Relaxed structures: TiP2O6F2

Hydrostatic pressure was applied to TiP2O6F2. The atoms and the lattice relaxed at each pressure.

TiP2O6F2 (P-3), relaxed in rev-vdW-DF2 (VASP):
{"group": "P-3", "cell": {"a": 5.117, "c": 6.333}, "sites": [["F", "2d", "1/3", "2/3", 0.4878], ["O", "6g", 0.0981, 0.3474, 0.177], ["P", "2d", "1/3", "2/3", 0.241], ["Ti", "1a", 0, 0, 0]]}

TiP2O6F2 (P-3), at 0.5 GPa, relaxed in HSE06+D3 (VASP):
{"group": "P-3", "cell": {"a": 5.139, "c": 6.148}, "sites": [["F", "2d", "1/3", "2/3", 0.4963], ["O", "6g", 0.121, 0.3472, 0.1807], ["P", "2d", "1/3", "2/3", 0.2459], ["Ti", "1a", 0, 0, 0]]}

TiP2O6F2 (P-3), at 0.5 GPa, relaxed in rev-vdW-DF2 (VASP):
{"group": "P-3", "cell": {"a": 5.106, "c": 6.252}, "sites": [["F", "2d", "1/3", "2/3", 0.4938], ["O", "6g", 0.0964, 0.3473, 0.1791], ["P", "2d", "1/3", "2/3", 0.2439], ["Ti", "1a", 0, 0, 0]]}

TiP2O6F2 (P-3), at 0.5 GPa, relaxed in r2SCAN+D3(BJ) (VASP):
{"group": "P-3", "cell": {"a": 5.075, "c": 6.176}, "sites": [["F", "2d", "1/3", "2/3", 0.4958], ["O", "6g", 0.0981, 0.3482, 0.1805], ["P", "2d", "1/3", "2/3", 0.2457], ["Ti", "1a", 0, 0, 0]]}

TiP2O6F2 (P-3), at 1 GPa, relaxed in HSE06+D3 (VASP):
{"group": "P-3", "cell": {"a": 5.144, "c": 6.035}, "sites": [["F", "2d", "1/3", "2/3", 0.5051], ["O", "6g", 0.1239, 0.347, 0.1839], ["P", "2d", "1/3", "2/3", 0.2501], ["Ti", "1a", 0, 0, 0]]}

TiP2O6F2 (P-3), at 1 GPa, relaxed in rev-vdW-DF2 (VASP):
{"group": "P-3", "cell": {"a": 5.098, "c": 6.184}, "sites": [["F", "2d", "1/3", "2/3", 0.4989], ["O", "6g", 0.0954, 0.3472, 0.181], ["P", "2d", "1/3", "2/3", 0.2463], ["Ti", "1a", 0, 0, 0]]}

TiP2O6F2 (P-3), at 1 GPa, relaxed in r2SCAN+D3(BJ) (VASP):
{"group": "P-3", "cell": {"a": 5.067, "c": 6.119}, "sites": [["F", "2d", "1/3", "2/3", 0.5001], ["O", "6g", 0.097, 0.3481, 0.1821], ["P", "2d", "1/3", "2/3", 0.2477], ["Ti", "1a", 0, 0, 0]]}

TiP2O6F2 (P-3), at 1.5 GPa, relaxed in HSE06+D3 (VASP):
{"group": "P-3", "cell": {"a": 5.163, "c": 5.893}, "sites": [["F", "2d", "1/3", "2/3", 0.5167], ["O", "6g", 0.1325, 0.3467, 0.1881], ["P", "2d", "1/3", "2/3", 0.2554], ["Ti", "1a", 0, 0, 0]]}

TiP2O6F2 (P-3), at 1.5 GPa, relaxed in rev-vdW-DF2 (VASP):
{"group": "P-3", "cell": {"a": 5.091, "c": 6.127}, "sites": [["F", "2d", "1/3", "2/3", 0.5032], ["O", "6g", 0.0945, 0.3471, 0.1825], ["P", "2d", "1/3", "2/3", 0.2483], ["Ti", "1a", 0, 0, 0]]}

TiP2O6F2 (P-3), at 1.5 GPa, relaxed in r2SCAN+D3(BJ) (VASP):
{"group": "P-3", "cell": {"a": 5.059, "c": 6.072}, "sites": [["F", "2d", "1/3", "2/3", 0.5037], ["O", "6g", 0.0959, 0.348, 0.1834], ["P", "2d", "1/3", "2/3", 0.2495], ["Ti", "1a", 0, 0, 0]]}
